Relaxed structures: Mg4SnGeSi2N8

One point defect at a time was put into Mg4SnGeSi2N8: Mg vacancy (site 2 of 4); Si vacancy (site 1 of 2). The perfect cell has 32 atoms. Its lattice was held, and the atoms relaxed.

A neutral Mg vacancy (site 2 of 4) in Mg4SnGeSi2N8 (P1), 32-atom cell, spin-polarized, relaxed in PBEsol:
31
Lattice="-5.1553 0.0011 5.4717 5.159 0.0066 5.4752 -5.1536 6.6342 0.003" pbc="T T T"
N -3.439 4.134 0.409
Mg -2.603 4.02 2.224
Ge -2.595 0.884 2.336
N -0.739 1.032 2.509
N -3.419 2.349 3.11
Mg -5.194 5.755 3.136
N -3.085 5.872 3.105
Si -0.047 2.514 3.157
N -0.563 2.746 4.837
N -5.458 2.747 4.854
Mg -2.656 2.511 5.006
Sn -7.748 5.772 5.099
Sn -2.579 5.815 5.082
N -5.69 5.633 5.225
N -0.53 5.631 5.216
Mg -0.029 0.972 5.923
Si -5.131 4.124 5.92
Si -0.005 4.081 5.862
N -3.393 4.158 5.924
Mg -5.243 0.939 5.956
N 2.013 0.838 6.069
N -3.125 0.854 6.082
N -5.661 3.905 7.601
N -0.499 3.899 7.586
Mg -2.603 4.067 7.818
Ge -2.591 0.885 7.858
N -0.726 1.05 7.974
N -3.467 2.36 8.523
Si -0.005 2.521 8.596
Mg -5.204 5.773 8.612
N -3.099 5.913 8.601

A neutral Si vacancy (site 1 of 2) in Mg4SnGeSi2N8 (P1), 32-atom cell, spin-polarized, relaxed in PBEsol:
31
Lattice="-5.1553 0.0011 5.4717 5.159 0.0066 5.4752 -5.1536 6.6342 0.003" pbc="T T T"
N -3.407 4.151 0.388
Mg -2.573 4.076 2.247
Ge -2.577 0.885 2.351
N -0.714 1.034 2.524
N -3.413 2.376 3.046
Mg -5.16 5.711 3.037
N -3.075 5.897 3.08
Si 0 2.464 3.255
N -5.737 2.44 4.668
N -0.545 2.719 4.92
Mg -2.691 2.487 4.953
Mg 2.577 2.536 5.009
N -5.632 5.882 5.012
Sn -7.676 5.799 5.092
Sn -2.649 5.809 5.073
N -0.569 5.644 5.267
N -3.341 4.118 5.888
Si -0.003 4.113 5.887
Mg -5.205 0.933 5.974
Mg 0.007 0.976 5.971
N -3.136 0.855 6.054
N 2.073 0.89 6.063
N -0.53 3.887 7.568
Ge -2.602 0.888 7.808
Mg -2.717 4.077 7.791
N -0.73 1.018 7.922
N -5.69 3.945 8.018
Si 0.003 2.5 8.526
N -3.42 2.322 8.631
N -3.103 5.934 8.609
Mg -5.185 5.819 8.677
